Relaxed structures: IrPtSi2

Biaxial strain was applied to IrPtSi2 in the (010) plane. Positive strain is tensile. Indices refer to the conventional cell of the ordered crystal (P21/m). The atoms and the rest of the lattice relaxed, so that the only stress is the imposed one.

IrPtSi2 (P21/m), +0.5% biaxial strain in the (010) plane, relaxed in PBEsol (VASP):
{"group": "P2_1/m", "cell": {"a": 5.448, "b": 3.533, "c": 6.064, "beta": 90.6}, "sites": [["Ir", "2e", 0.0006, 0.75, 0.1998], ["Pt", "2e", 0.4991, 0.25, 0.7009], ["Si", "2e", 0.1677, 0.25, 0.423], ["Si", "2e", 0.3069, 0.75, 0.9184]]}

IrPtSi2 (P21/m), +1% biaxial strain in the (010) plane, relaxed in PBEsol (VASP):
{"group": "P2_1/m", "cell": {"a": 5.475, "b": 3.516, "c": 6.094, "beta": 90.6}, "sites": [["Ir", "2e", 0.0013, 0.75, 0.2001], ["Pt", "2e", 0.4983, 0.25, 0.7012], ["Si", "2e", 0.1683, 0.25, 0.424], ["Si", "2e", 0.3062, 0.75, 0.9194]]}

IrPtSi2 (P21/m), +1.5% biaxial strain in the (010) plane, relaxed in PBEsol (VASP):
{"group": "P2_1/m", "cell": {"a": 5.502, "b": 3.498, "c": 6.124, "beta": 90.6}, "sites": [["Ir", "2e", 0.002, 0.75, 0.2004], ["Pt", "2e", 0.4976, 0.25, 0.7014], ["Si", "2e", 0.1689, 0.25, 0.425], ["Si", "2e", 0.3056, 0.75, 0.9205]]}

IrPtSi2 (P21/m), +1.5% biaxial strain in the (010) plane, other dimensions held, relaxed in PBEsol (VASP):
{"group": "P2_1/m", "cell": {"a": 5.502, "b": 3.55, "c": 6.124, "beta": 90.6}, "sites": [["Ir", "2e", 0.003, 0.75, 0.2009], ["Pt", "2e", 0.4964, 0.25, 0.7024], ["Si", "2e", 0.1686, 0.25, 0.4235], ["Si", "2e", 0.3048, 0.75, 0.9187]]}
